NbCo3Si2 (P4/mmm)

This crystal was built from MoRu3Si2 (P4/mmm) by replacing Ru by Co, then replacing Mo by Nb.

VASP relaxed the cell in r2SCAN, with PBE PAW potentials (Si, Co, Nb_sv), a 450 eV cutoff, Gaussian smearing of 0.1 eV. A copy was also relaxed with PBEsol (VASP), the machine-learned potential SevenNet-l3i5 and OFR2 (VASP).

Computing times, on virtual CPUs of a shared Intel Xeon server
Method | k-points | One run
r2SCAN (VASP) | 14×14×4 | not given
PBEsol (VASP) | 14×14×4 | not given
OFR2 (VASP) | 14×14×4 | not given
revTPSS (VASP) | 14×14×4 | not given
SevenNet-l3i5 | n/a | under 1 s on 1 CPU
PBEsol+DMFT (w2dynamics) | 20×20×6 | 15 min on 8 CPUs
One run is the wall time to compute the 6-atom cell from scratch, at fixed geometry with those k-points, plus any analysis of its bands, orbitals and charges, which differs between methods. DMFT's k-points and times are for primitive cells, which can have fewer atoms, and one run covers its bands and all the iterations of its loop.

r2SCAN tends to overstate a metal's moments. OFR2 is an orbital-free form of r2SCAN, made for metals, which takes the density's Laplacian in place of the kinetic energy density. The density of states is a broadened average over interpolated bands, and can be 20% or more from the value at the Fermi level itself. The spins were started parallel, and another order may lie lower.

{"space_group": "P4/mmm (No. 123)", "abc_angstrom": [2.74, 2.74, 9.182], "angles": [90, 90, 90], "sites": [["Si", "2g", 0, 0, 0.3458], ["Nb", "1a", 0, 0, 0], ["Co", "1d", 0.5, 0.5, 0.5], ["Co", "2h", 0.5, 0.5, 0.2112]]}

Property | Method and value
Formation energy (eV/atom) | r2SCAN gives −0.379, PBEsol gives −0.540, SevenNet-l3i5 gives −0.419, OFR2 gives −0.436
Spin moment per atom (μB) | r2SCAN gives 0.23, PBEsol gives 0.11, OFR2 gives 0.19
Volume per atom (Å³) | r2SCAN gives 11.49, PBEsol gives 11.36, SevenNet-l3i5 gives 11.68, OFR2 gives 11.37
Bulk modulus (GPa) | SevenNet-l3i5 gives 225
Density of states at E_F (states/eV per atom) | r2SCAN gives 0.41, PBEsol gives 0.68, OFR2 gives 0.44

It has no band gap in r2SCAN, and the states at the Fermi level are mainly Co d and Nb d. With 18×18×5 k-points in place of 14×14×4, r2SCAN gives a spin moment per atom of 0.26 μB. Dynamical mean-field theory (PBEsol+DMFT in w2dynamics; U = 7.3 eV and J = 0.88 eV on Co d; U = 3 eV and J = 0.48 eV on Nb d) describes the paramagnet at 600 K. Such results depend on U and J. The paramagnet is a Fermi liquid. It has a mass enhancement of 1.4 and no large unscreened d moment.

At 0 K, SevenNet-l3i5 finds no imaginary vibration in a supercell of 24 atoms.